Relaxed structures from a DFT study of interstitial Cl in C (Fd-3m)

They can include metastable forms, forms that only their symmetry keeps from distorting, and reference structures, such as a clean host or a free molecule. Many lattices were held, and may come from another functional.

A supercell with the defect (64 C and 1 Cl atoms, charge -1), relaxed in r2SCAN:
65
Lattice="0 0 7.1222 0 -7.1222 0 7.1222 0 0" pbc="T T T"
C 0.463 -6.672 0.44
C 4.005 -3.115 0.439
C 2.204 -1.358 0.438
C 5.79 -1.324 0.411
C 3.794 -6.72 0.488
C 2.189 -4.878 0.464
C 0.497 -3.046 0.464
C 6.016 -4.627 0.715
C 3.122 -2.221 1.332
C 6.681 -2.192 1.342
C 1.334 -0.447 1.337
C 4.881 -0.402 1.292
C 3.043 -5.797 1.383
C 1.347 -3.979 1.363
C 4.91 -3.962 1.38
C 6.763 -5.702 1.451
C 2.204 -6.67 2.248
C 5.79 -6.643 2.214
C 4.005 -4.903 2.226
C 2.244 -3.108 2.234
C 0.442 -1.327 2.217
C 4.017 -1.323 2.214
C 0.497 -4.877 2.295
C 5.78 -3.081 2.26
C 1.359 -5.787 3.116
C 4.892 -5.787 3.116
C 3.122 -4.01 3.121
C 6.681 -3.999 3.149
C 1.339 -2.226 3.116
C 4.902 -2.226 3.116
C 6.681 -0.452 3.083
C 3.122 -0.442 3.111
C 0.497 -6.696 3.937
C 4.005 -6.671 4.006
C 2.204 -4.903 3.984
C 5.79 -4.931 4.018
C 0.442 -3.125 4.015
C 4.017 -3.128 4.018
C 5.78 -1.37 3.971
C 2.244 -1.343 3.998
C 6.763 -5.871 4.781
C 3.043 -5.776 4.849
C 1.334 -4.005 4.895
C 4.881 -4.049 4.94
C 6.681 -2.259 4.889
C 3.122 -2.23 4.9
C 1.347 -0.472 4.869
C 4.91 -0.489 4.852
C 6.016 -6.947 5.517
C 3.794 -4.853 5.744
C 2.189 -6.696 5.768
C 0.463 -4.901 5.792
C 2.204 -3.093 5.794
C 5.79 -3.128 5.821
C 0.497 -1.405 5.768
C 4.005 -1.336 5.793
C 6.763 -0.56 6.592
C 1.33 -5.787 6.677
C 4.255 -5.787 6.677
Cl 5.711 -5.787 6.677
C 3.043 -3.959 6.667
C 1.359 -2.226 6.677
C 4.892 -2.226 6.677
C 3.043 -0.493 6.687
C 6.763 -3.891 6.762

A supercell with the defect (216 C and 1 Cl atoms, charge -1), relaxed in r2SCAN:
217
Lattice="0 0 10.6834 0 -10.6834 0 10.6834 0 0" pbc="T T T"
C 0.479 -10.231 0.438
C 3.991 -10.241 0.448
C 7.56 -6.673 0.445
C 2.244 -4.874 0.449
C 5.784 -4.89 0.448
C 0.452 -3.116 0.44
C 4.001 -3.124 0.443
C 7.566 -3.113 0.441
C 5.735 -1.373 0.44
C 2.233 -1.345 0.441
C 9.354 -1.329 0.399
C 7.341 -10.283 0.491
C 2.235 -8.447 0.455
C 5.73 -8.442 0.461
C 3.996 -6.662 0.452
C 0.518 -6.595 0.477
C 9.351 -4.886 0.455
C 9.587 -8.18 0.723
C 3.114 -9.343 1.344
C 4.873 -7.556 1.347
C 3.122 -5.77 1.345
C 6.676 -5.782 1.339
C 1.34 -3.994 1.341
C 4.899 -4.002 1.338
C 8.457 -3.997 1.337
C 3.116 -2.228 1.336
C 6.669 -2.225 1.329
C 10.236 -2.212 1.321
C 4.871 -0.452 1.343
C 1.346 -0.443 1.334
C 8.439 -0.399 1.29
C 6.584 -9.356 1.391
C 1.373 -7.537 1.366
C 8.472 -7.513 1.39
C 10.254 -5.746 1.365
C 10.338 -9.256 1.458
C 2.233 -10.234 2.235
C 9.354 -10.192 2.218
C 3.996 -8.451 2.241
C 7.56 -8.458 2.23
C 2.245 -6.658 2.244
C 5.785 -6.673 2.23
C 0.451 -4.873 2.242
C 4.013 -4.889 2.231
C 7.568 -4.887 2.232
C 2.227 -3.11 2.226
C 5.788 -3.113 2.226
C 9.348 -3.103 2.22
C 0.444 -1.325 2.215
C 3.998 -1.338 2.229
C 7.567 -1.319 2.209
C 5.734 -10.233 2.264
C 0.518 -8.426 2.308
C 9.347 -6.622 2.281
C 4.873 -9.347 3.139
C 8.455 -9.336 3.118
C 3.122 -7.558 3.133
C 6.676 -7.564 3.121
C 1.341 -5.773 3.129
C 4.9 -5.781 3.122
C 8.462 -5.757 3.145
C 3.119 -4.001 3.118
C 6.677 -4.001 3.117
C 10.241 -3.991 3.122
C 1.334 -2.22 3.111
C 4.897 -2.224 3.115
C 8.456 -2.214 3.104
C 3.116 -0.445 3.119
C 6.668 -0.438 3.115
C 10.236 -0.431 3.103
C 1.372 -9.335 3.155
C 10.254 -7.538 3.157
C 0.452 -10.233 4.006
C 4.001 -10.236 4.014
C 7.566 -10.235 4.003
C 2.244 -8.454 4.029
C 5.784 -8.455 4.012
C 9.351 -8.447 4.016
C 0.451 -6.661 4.03
C 4.013 -6.672 4.014
C 7.568 -6.671 4.016
C 2.231 -4.891 4.012
C 5.79 -4.894 4.009
C 9.349 -4.882 4.021
C 0.447 -3.112 4.002
C 4.01 -3.115 4.005
C 7.569 -3.111 4.001
C 2.227 -1.336 4
C 5.788 -1.336 4.003
C 9.348 -1.33 3.993
C 3.125 -9.348 4.897
C 6.676 -9.348 4.897
C 10.24 -9.348 4.897
C 1.34 -7.562 4.908
C 4.899 -7.565 4.901
C 8.457 -7.566 4.906
C 3.119 -5.785 4.902
C 6.677 -5.786 4.902
C 10.241 -5.781 4.912
C 1.338 -4.006 4.897
C 4.899 -4.006 4.897
C 8.46 -4.006 4.897
C 3.119 -2.228 4.891
C 6.677 -2.226 4.891
C 10.241 -2.232 4.881
C 1.34 -0.45 4.885
C 4.898 -0.448 4.893
C 8.457 -0.446 4.887
C 2.244 -10.242 5.764
C 5.784 -10.241 5.781
C 9.351 -10.249 5.776
C 0.452 -8.463 5.786
C 4.001 -8.46 5.779
C 7.566 -8.461 5.79
C 2.227 -6.677 5.793
C 5.788 -6.676 5.79
C 9.348 -6.683 5.799
C 0.447 -4.901 5.791
C 4.01 -4.898 5.788
C 7.569 -4.901 5.791
C 2.231 -3.122 5.781
C 5.79 -3.119 5.784
C 9.349 -3.131 5.772
C 0.452 -1.352 5.763
C 4.013 -1.341 5.779
C 7.568 -1.342 5.777
C 1.372 -9.36 6.638
C 8.462 -2.255 6.648
C 10.255 -0.474 6.636
C 8.455 -9.36 6.675
C 4.873 -9.348 6.655
C 3.116 -7.567 6.674
C 6.669 -7.574 6.678
C 10.236 -7.581 6.69
C 1.334 -5.792 6.682
C 4.897 -5.788 6.679
C 8.456 -5.799 6.689
C 3.119 -4.011 6.675
C 6.677 -4.012 6.676
C 10.241 -4.021 6.671
C 1.341 -2.239 6.664
C 4.9 -2.231 6.672
C 3.122 -0.455 6.661
C 6.676 -0.448 6.673
C 0.518 -10.27 7.484
C 5.735 -8.463 7.529
C 2.245 -1.354 7.548
C 9.348 -1.391 7.512
C 3.996 -10.245 7.553
C 7.56 -10.238 7.563
C 2.233 -8.462 7.558
C 9.354 -8.504 7.574
C 0.444 -6.688 7.578
C 3.998 -6.674 7.564
C 7.567 -6.694 7.584
C 2.227 -4.903 7.567
C 5.788 -4.9 7.566
C 9.348 -4.909 7.573
C 0.452 -3.14 7.551
C 4.013 -3.124 7.562
C 7.568 -3.126 7.561
C 5.784 -1.34 7.563
C 10.339 -9.441 8.334
C 3.114 -9.352 8.449
C 6.584 -9.34 8.404
C 10.255 -2.267 8.429
C 3.122 -2.242 8.448
C 1.374 -0.476 8.427
C 4.873 -0.456 8.447
C 8.473 -0.499 8.403
C 1.346 -7.569 8.46
C 4.871 -7.56 8.45
C 8.439 -7.613 8.504
C 3.116 -5.784 8.457
C 6.668 -5.787 8.465
C 10.236 -5.8 8.472
C 1.34 -4.018 8.453
C 4.898 -4.01 8.455
C 8.457 -4.015 8.456
C 6.676 -2.23 8.454
C 9.587 -10.516 9.07
C 5.731 -10.254 9.332
C 2.235 -10.249 9.338
C 3.991 -8.455 9.345
C 7.341 -8.412 9.304
C 4.001 -4.889 9.35
C 2.244 -3.139 9.344
C 5.784 -3.122 9.345
C 9.351 -3.126 9.338
C 0.518 -1.419 9.316
C 3.996 -1.35 9.341
C 7.56 -1.339 9.348
C 0.479 -8.465 9.355
C 2.233 -6.668 9.352
C 9.354 -6.685 9.394
C 5.734 -6.639 9.353
C 0.452 -4.897 9.353
C 7.566 -4.9 9.352
C 10.339 -0.569 10.145
C 1.358 -9.348 10.238
C 4.864 -9.348 10.238
C 7.808 -9.347 10.24
Cl 9.271 -9.349 10.237
C 3.114 -7.558 10.243
C 6.584 -7.512 10.23
C 4.873 -5.764 10.239
C 3.125 -4.006 10.238
C 6.676 -4.006 10.238
C 10.24 -4.006 10.238
C 1.372 -2.264 10.226
C 4.873 -2.248 10.238
C 8.455 -2.227 10.226
C 3.114 -0.454 10.234
C 6.584 -0.499 10.247
C 10.338 -7.445 10.33
C 8.455 -5.785 10.25
C 1.372 -5.748 10.251

A supercell with the defect (64 C and 1 Cl atoms, charge -1), relaxed in HSE06 with r2SCAN's correction to the forces for the k-mesh:
65
Lattice="0 0 7.0868 0 -7.0868 0 7.0868 0 0" pbc="T T T"
C 0.461 -6.641 0.438
C 3.987 -3.101 0.436
C 2.194 -1.352 0.437
C 5.763 -1.317 0.409
C 3.778 -6.691 0.489
C 2.182 -4.855 0.46
C 0.497 -3.033 0.462
C 5.988 -4.605 0.71
C 3.107 -2.209 1.326
C 6.647 -2.182 1.336
C 1.328 -0.444 1.332
C 4.857 -0.4 1.287
C 3.029 -5.767 1.377
C 6.73 -5.678 1.442
C 1.339 -3.959 1.356
C 4.883 -3.941 1.374
C 2.195 -6.639 2.237
C 5.763 -6.612 2.202
C 3.987 -4.879 2.214
C 2.235 -3.093 2.222
C 5.753 -3.067 2.248
C 0.442 -1.322 2.206
C 3.999 -1.318 2.202
C 0.497 -4.854 2.283
C 1.353 -5.758 3.101
C 4.868 -5.757 3.101
C 3.107 -3.989 3.106
C 6.647 -3.979 3.133
C 1.332 -2.214 3.101
C 4.877 -2.214 3.101
C 3.107 -0.439 3.097
C 6.647 -0.449 3.07
C 0.497 -6.664 3.917
C 3.987 -6.638 3.985
C 2.194 -4.878 3.963
C 5.763 -4.906 3.998
C 0.442 -3.109 3.993
C 3.999 -3.113 3.997
C 5.753 -1.363 3.952
C 2.235 -1.338 3.977
C 6.73 -5.836 4.761
C 3.029 -5.748 4.825
C 1.339 -0.469 4.846
C 4.882 -0.486 4.829
C 1.328 -3.983 4.871
C 4.857 -4.028 4.915
C 3.107 -2.219 4.876
C 6.647 -2.245 4.866
C 5.988 -6.912 5.49
C 2.182 -6.663 5.739
C 3.778 -4.826 5.71
C 0.497 -1.398 5.738
C 0.461 -4.877 5.761
C 2.195 -3.078 5.763
C 5.763 -3.113 5.79
C 3.987 -1.33 5.763
C 1.325 -5.757 6.644
C 4.233 -5.758 6.644
Cl 5.686 -5.758 6.643
C 3.029 -3.938 6.635
C 1.353 -2.214 6.644
C 4.868 -2.214 6.645
C 6.73 -0.554 6.566
C 6.73 -3.874 6.724
C 3.029 -0.49 6.654

A supercell with the defect (64 C and 1 Cl atoms, charge -1), relaxed in PBEsol with r2SCAN's correction to the forces for the k-mesh:
65
Lattice="0 0 7.1099 0 -7.1099 0 7.1099 0 0" pbc="T T T"
C 0.462 -6.662 0.439
C 3.999 -3.111 0.437
C 2.201 -1.357 0.439
C 5.782 -1.322 0.41
C 3.791 -6.715 0.492
C 2.188 -4.871 0.462
C 0.499 -3.041 0.464
C 6.014 -4.613 0.72
C 3.117 -2.216 1.331
C 6.669 -2.189 1.341
C 1.332 -0.446 1.336
C 4.874 -0.4 1.291
C 3.038 -5.785 1.382
C 6.753 -5.695 1.448
C 1.344 -3.971 1.362
C 4.896 -3.955 1.378
C 2.201 -6.661 2.244
C 5.782 -6.633 2.209
C 3.999 -4.895 2.221
C 2.243 -3.103 2.23
C 0.444 -1.326 2.213
C 4.013 -1.322 2.209
C 0.499 -4.868 2.291
C 5.772 -3.077 2.255
C 1.357 -5.776 3.111
C 4.884 -5.776 3.111
C 3.117 -4.002 3.117
C 6.669 -3.991 3.144
C 1.337 -2.221 3.111
C 4.893 -2.221 3.111
C 6.669 -0.451 3.079
C 3.117 -0.44 3.106
C 0.499 -6.687 3.928
C 3.999 -6.66 3.998
C 2.201 -4.894 3.976
C 5.782 -4.922 4.011
C 0.444 -3.119 4.006
C 4.013 -3.123 4.01
C 5.772 -1.368 3.964
C 2.243 -1.343 3.99
C 6.753 -5.857 4.774
C 3.039 -5.767 4.841
C 4.896 -0.487 4.845
C 1.332 -3.996 4.887
C 4.874 -4.041 4.932
C 6.669 -2.254 4.882
C 3.117 -2.226 4.892
C 1.344 -0.471 4.861
C 6.013 -6.942 5.5
C 3.791 -4.84 5.728
C 2.188 -6.685 5.758
C 0.462 -4.894 5.781
C 2.201 -3.089 5.781
C 5.782 -3.124 5.809
C 0.499 -1.404 5.755
C 3.999 -1.334 5.782
C 6.753 -0.558 6.585
C 1.328 -5.776 6.666
C 4.243 -5.776 6.667
Cl 5.709 -5.777 6.665
C 3.038 -3.95 6.657
C 6.753 -3.884 6.747
C 1.357 -2.221 6.666
C 4.884 -2.221 6.666
C 3.039 -0.492 6.675
